Relaxed structures: LaCuSb2

Films of LaCuSb2 with (100) faces were cut to different thicknesses. Each has the bulk's composition, and bare surfaces. Indices refer to the conventional cell of the ordered crystal (P4/nmm). The in-plane lattice was held at the bulk's, and all atoms relaxed.

LaCuSb2 (P4/nmm), relaxed in PBE (VASP):
{"group": "P4/nmm", "origin": 2, "cell": {"a": 4.404, "c": 10.39}, "sites": [["Cu", "2b", 0.25, 0.75, 0.5], ["La", "2c", 0.25, 0.25, 0.7481], ["Sb", "2a", 0.25, 0.75, 0], ["Sb", "2c", 0.25, 0.25, 0.3518]]}

LaCuSb2 (P4/nmm), relaxed in PBE+D3 (CP2K):
{"group": "P4/nmm", "origin": 2, "cell": {"a": 4.383, "c": 10.335}, "sites": [["Cu", "2b", 0.25, 0.75, 0.5], ["La", "2c", 0.25, 0.25, 0.7493], ["Sb", "2a", 0.25, 0.75, 0], ["Sb", "2c", 0.25, 0.25, 0.3492]]}

The (100) surface of LaCuSb2 (P4/nmm), 4.4 Å film, relaxed in PBE (VASP):
8
Lattice="4.4039 0 0 0 10.3902 0 0 0 15.2019" pbc="T T F"
Sb 2.202 5.445 5.801
Sb 0 0.425 6.725
Cu 0 4.447 6.709
La 0 7.498 7.035
La 2.202 2.892 8.167
Cu 2.202 5.943 8.493
Sb 2.202 9.966 8.477
Sb 0 4.946 9.401

The (100) surface of LaCuSb2 (P4/nmm), 4.4 Å film, relaxed in PBE+D3 (CP2K):
8
Lattice="4.3827 0 0 0 10.3346 0 0 0 15.2019" pbc="T T F"
Sb 2.191 5.279 5.764
Sb 0 0.459 6.719
Cu 0 4.277 6.784
La 0 7.431 6.858
La 2.191 2.903 8.344
Cu 2.191 6.057 8.418
Sb 2.191 9.875 8.483
Sb 0 5.055 9.438

The (100) surface of LaCuSb2 (P4/nmm), 6.6 Å film, relaxed in PBE (VASP):
12
Lattice="4.4039 0 0 0 10.3902 0 0 0 17.4039" pbc="T T F"
Sb 2.202 6.251 6.259
Sb 0 0.229 6.495
La 2.202 2.733 6.497
Cu 0 5.307 7.172
Sb 2.202 0.216 8.702
Sb 0 3.189 8.702
Cu 2.202 5.293 8.702
La 0 7.979 8.702
Cu 0 5.307 10.232
Sb 0 0.229 10.909
La 2.202 2.733 10.907
Sb 2.202 6.251 11.145

The (100) surface of LaCuSb2 (P4/nmm), 6.6 Å film, relaxed in PBE+D3 (CP2K):
12
Lattice="4.3827 0 0 0 10.3346 0 0 0 17.4039" pbc="T T F"
Sb 2.191 6.291 6.242
Sb 0 0.175 6.453
La 2.191 2.705 6.492
Cu 0 5.277 7.139
Sb 2.191 0.19 8.702
Sb 0 3.187 8.702
Cu 2.191 5.275 8.702
La 0 7.926 8.702
Cu 0 5.277 10.265
La 2.191 2.705 10.912
Sb 0 0.175 10.951
Sb 2.191 6.291 11.162

The (100) surface of LaCuSb2 (P4/nmm), 8.8 Å film, relaxed in PBE (VASP):
16
Lattice="4.4039 0 0 0 10.3902 0 0 0 19.6058" pbc="T T F"
Sb 2.202 6.178 6.289
Sb 0 0.188 6.536
La 2.202 2.846 6.717
Cu 0 5.14 7.148
La 0 7.858 8.392
Sb 2.202 0.144 8.532
Cu 2.202 5.125 8.829
Sb 0 3.337 8.996
Sb 2.202 7.053 10.61
Cu 0 5.266 10.777
Sb 0 10.247 11.074
La 2.202 2.532 11.214
Cu 2.202 5.25 12.458
La 0 7.544 12.889
Sb 2.202 10.202 13.07
Sb 0 4.212 13.317
